Relaxed structures: Y5ZrSb6

Films of Y5ZrSb6 with (010) faces were cut to different thicknesses. Each has the bulk's composition, and bare surfaces. Indices refer to the conventional cell of the ordered crystal (C2/m). On the cubic axes of the simpler crystal in which Y and Zr aren't told apart, (010) is of the type {110}. The in-plane lattice was held at the bulk's, and all atoms relaxed.

Y5ZrSb6 (C2/m), relaxed in PBEsol:
{"group": "C2/m", "cell": {"a": 7.415, "b": 12.835, "c": 7.404, "beta": 109.55}, "sites": [["Sb", "4i", 0.2409, 0.5, 0.2523], ["Sb", "8j", 0.243, 0.3375, 0.7433], ["Y", "2a", 0, 0, 0], ["Y", "4g", 0, 0.3291, 0], ["Y", "4h", 0, 0.1651, 0.5], ["Zr", "2d", 0, 0.5, 0.5]]}

The (010) surface of Y5ZrSb6 (C2/m), 6.4 Å film, relaxed in r2SCAN:
12
Lattice="7.5118 0.001 0 -2.5168 7.0863 0 0 0 17.387" pbc="T T F"
Sb 4.951 1.697 6.458
Sb 0.044 5.391 6.458
Y 0 0 6.679
Y 2.497 3.544 6.679
Zr 3.756 0.001 8.694
Sb 1.312 1.727 8.694
Y -1.258 3.543 8.694
Sb 3.683 5.36 8.694
Y 0 0 10.708
Y 2.497 3.544 10.708
Sb 4.951 1.697 10.929
Sb 0.044 5.391 10.929

The (010) surface of Y5ZrSb6 (C2/m), 6.4 Å film, relaxed in PBEsol:
12
Lattice="7.4036 0 0 -2.4814 6.987 0 0 0 17.387" pbc="T T F"
Sb 4.873 1.663 6.463
Sb 0.049 5.324 6.463
Y 0 0 6.694
Y 2.461 3.494 6.694
Zr 3.702 0 8.694
Sb 1.288 1.706 8.694
Y -1.241 3.494 8.694
Sb 3.634 5.281 8.694
Y 0 0 10.693
Y 2.461 3.494 10.693
Sb 4.873 1.663 10.924
Sb 0.049 5.324 10.924

The (010) surface of Y5ZrSb6 (C2/m), 12.8 Å film, relaxed in r2SCAN:
24
Lattice="7.5118 0.001 0 -2.5168 7.0863 0 0 0 23.8051" pbc="T T F"
Sb 4.948 1.693 6.368
Sb 0.047 5.395 6.368
Y 0 0 6.729
Y 2.497 3.544 6.74
Zr 3.756 0.001 8.521
Y -1.258 3.543 8.522
Sb 1.304 1.723 8.719
Sb 3.691 5.365 8.719
Sb 4.982 1.737 10.701
Sb 0.013 5.35 10.701
Y 2.497 3.544 10.918
Y 0 0 10.954
Y 3.756 0.001 12.887
Y -1.258 3.543 12.851
Sb 1.271 1.807 13.105
Sb 3.724 5.28 13.105
Sb 4.949 1.821 15.086
Sb 0.046 5.266 15.086
Y 0 0 15.283
Zr 2.497 3.544 15.284
Y 3.756 0.001 17.065
Y -1.258 3.543 17.076
Sb 1.305 1.851 17.437
Sb 3.69 5.236 17.437

The (010) surface of Y5ZrSb6 (C2/m), 12.8 Å film, relaxed in PBEsol:
24
Lattice="7.4036 0 0 -2.4814 6.987 0 0 0 23.8051" pbc="T T F"
Sb 4.869 1.658 6.423
Sb 0.053 5.329 6.423
Y 0 0 6.789
Y 2.461 3.494 6.803
Zr 3.702 0 8.594
Y -1.241 3.494 8.564
Sb 1.28 1.7 8.778
Sb 3.642 5.287 8.778
Sb 4.911 1.715 10.708
Sb 0.011 5.272 10.708
Y 2.461 3.494 10.931
Y 0 0 10.971
Y -1.241 3.494 12.835
Y 3.702 0 12.874
Sb 1.252 1.779 13.097
Sb 3.67 5.208 13.097
Sb 4.883 1.794 15.027
Sb 0.039 5.194 15.027
Y 0 0 15.241
Zr 2.461 3.494 15.211
Y 3.702 0 17.002
Y -1.241 3.494 17.016
Sb 1.294 1.836 17.382
Sb 3.628 5.151 17.382

The (010) surface of Y5ZrSb6 (C2/m), 19.3 Å film, relaxed in r2SCAN:
36
Lattice="7.5118 0.001 0 -2.5168 7.0863 0 0 0 30.2232" pbc="T T F"
Sb 4.95 1.695 6.329
Sb 0.045 5.392 6.329
Y 0 0 6.667
Y 2.497 3.544 6.68
Zr 3.756 0.001 8.483
Y -1.258 3.543 8.499
Sb 1.304 1.721 8.661
Sb 3.691 5.367 8.661
Sb 4.977 1.729 10.681
Sb 0.018 5.358 10.681
Y 2.497 3.544 10.843
Y 0 0 10.891
Y 3.756 0.001 12.937
Y -1.258 3.543 12.886
Sb 1.277 1.815 13.013
Sb 3.718 5.273 13.013
Y 0 0 15.112
Sb 4.959 1.83 15.112
Zr 2.497 3.544 15.112
Sb 0.036 5.257 15.112
Sb 1.277 1.815 17.21
Sb 3.718 5.273 17.21
Y 3.756 0.001 17.286
Y -1.258 3.543 17.338
Y 0 0 19.332
Y 2.497 3.544 19.381
Sb 4.977 1.729 19.542
Sb 0.018 5.358 19.542
Sb 1.304 1.721 21.563
Sb 3.691 5.367 21.563
Zr 3.756 0.001 21.741
Y -1.258 3.543 21.724
Y 2.497 3.544 23.543
Y 0 0 23.556
Sb 4.95 1.695 23.894
Sb 0.045 5.392 23.894

The (010) surface of Y5ZrSb6 (C2/m), 19.3 Å film, relaxed in PBEsol:
36
Lattice="7.4036 0 0 -2.4814 6.987 0 0 0 30.2232" pbc="T T F"
Sb 4.872 1.661 6.429
Sb 0.051 5.326 6.429
Y 0 0 6.769
Y 2.461 3.494 6.788
Zr 3.702 0 8.597
Y -1.241 3.494 8.586
Sb 1.278 1.696 8.761
Sb 3.644 5.291 8.761
Sb 4.905 1.706 10.738
Sb 0.017 5.281 10.738
Y 2.461 3.494 10.896
Y 0 0 10.952
Y -1.241 3.494 12.91
Y 3.702 0 12.969
Sb 1.259 1.789 13.043
Sb 3.663 5.198 13.043
Y 0 0 15.112
Sb 4.892 1.804 15.112
Zr 2.461 3.494 15.112
Sb 0.03 5.183 15.112
Sb 1.259 1.789 17.18
Sb 3.663 5.198 17.18
Y 3.702 0 17.255
Y -1.241 3.494 17.314
Y 0 0 19.271
Y 2.461 3.494 19.327
Sb 4.905 1.706 19.486
Sb 0.017 5.281 19.486
Sb 1.278 1.696 21.462
Sb 3.644 5.291 21.462
Zr 3.702 0 21.626
Y -1.241 3.494 21.637
Y 2.461 3.494 23.435
Y 0 0 23.454
Sb 4.872 1.661 23.795
Sb 0.051 5.326 23.795
